Relaxed structures: AlInGa4N6

Shear strain was applied to AlInGa4N6 between [100] and [010]. The strain is the decrease of the right angle between them, in hundredths of a radian. Indices refer to the conventional cell of the ordered crystal (Cm). On the hexagonal axes of the simpler crystal in which Ga, Al and In aren't told apart, [010] is of the type <10-10> and [100] is of the type <11-20>. Only the atoms relaxed in the strained cells.

AlInGa4N6 (Cm), +0.75% shear strain between [100] and [010], relaxed in PBE (VASP):
12
Lattice="-0.0053 0 5.2971 2.8077 -4.8817 0 2.8444 4.9029 0" pbc="T T T"
Ga 0.942 -1.638 0.006
Ga 3.774 0.028 0.006
N 0.961 -1.669 1.995
N 3.793 0.063 1.995
N 3.702 -3.244 2.185
Ga 1.904 -0.029 2.659
Al 4.676 1.648 2.661
Ga 1.916 3.303 2.659
N 1.953 -0.125 4.626
N 4.558 1.643 4.557
N 1.966 3.392 4.625
In 3.735 -3.245 5.293

AlInGa4N6 (Cm), +1.5% shear strain between [100] and [010], relaxed in PBE (VASP):
12
Lattice="-0.0053 0 5.2971 2.7894 -4.8712 0 2.8627 4.9135 0" pbc="T T T"
Ga 0.936 -1.634 0.005
Ga 3.773 0.043 0.006
N 0.955 -1.662 1.994
N 3.792 0.081 1.995
N 3.69 -3.226 2.185
Ga 1.904 -0.022 2.659
Al 4.682 1.664 2.661
Ga 1.929 3.309 2.659
N 1.953 -0.122 4.626
N 4.565 1.656 4.557
N 1.979 3.395 4.625
In 3.723 -3.228 5.293

AlInGa4N6 (Cm), +2.25% shear strain between [100] and [010], relaxed in PBE (VASP):
12
Lattice="-0.0053 -0.0001 5.2971 2.771 -4.8606 0 2.8811 4.9241 0" pbc="T T T"
Ga 0.93 -1.629 0.005
Ga 3.773 0.058 0.006
N 0.949 -1.655 1.994
N 3.792 0.098 1.995
N 3.677 -3.209 2.185
Ga 1.903 -0.016 2.66
Al 4.688 1.681 2.661
Ga 1.941 3.315 2.659
N 1.952 -0.119 4.626
N 4.571 1.669 4.557
N 1.991 3.398 4.625
In 3.711 -3.211 5.293
